Relaxed structures: MgZnO2

Biaxial strain was applied to MgZnO2 in the (0001) plane. Positive strain is tensile. Indices refer to the conventional cell of the ordered crystal (R-3m). On the cubic axes of the simpler crystal in which Mg and Zn aren't told apart, (0001) is of the type {111}. The atoms and the rest of the lattice relaxed, so that the only stress is the imposed one.

MgZnO2 (R-3m), +0.75% biaxial strain in the (0001) plane, relaxed in PBE (VASP):
{"group": "R-3m", "cell": {"a": 3.06, "c": 29.597}, "sites": [["Mg", "6c", 0, 0, 0.3745], ["O", "3a", 0, 0, 0], ["O", "3b", 0, 0, 0.5], ["O", "6c", 0, 0, 0.2521], ["Zn", "6c", 0, 0, 0.1243]]}

MgZnO2 (R-3m), +1.5% biaxial strain in the (0001) plane, relaxed in PBE (VASP):
{"group": "R-3m", "cell": {"a": 3.083, "c": 29.469}, "sites": [["Mg", "6c", 0, 0, 0.3746], ["O", "3a", 0, 0, 0], ["O", "3b", 0, 0, 0.5], ["O", "6c", 0, 0, 0.2519], ["Zn", "6c", 0, 0, 0.1243]]}

MgZnO2 (R-3m), +2.25% biaxial strain in the (0001) plane, relaxed in PBE (VASP):
{"group": "R-3m", "cell": {"a": 3.106, "c": 29.343}, "sites": [["Mg", "6c", 0, 0, 0.3747], ["O", "3a", 0, 0, 0], ["O", "3b", 0, 0, 0.5], ["O", "6c", 0, 0, 0.2518], ["Zn", "6c", 0, 0, 0.1244]]}

MgZnO2 (R-3m), +2.25% biaxial strain in the (0001) plane, other dimensions held, relaxed in PBE (VASP):
{"group": "R-3m", "cell": {"a": 3.106, "c": 29.729}, "sites": [["Mg", "6c", 0, 0, 0.3747], ["O", "3a", 0, 0, 0], ["O", "3b", 0, 0, 0.5], ["O", "6c", 0, 0, 0.2519], ["Zn", "6c", 0, 0, 0.1244]]}
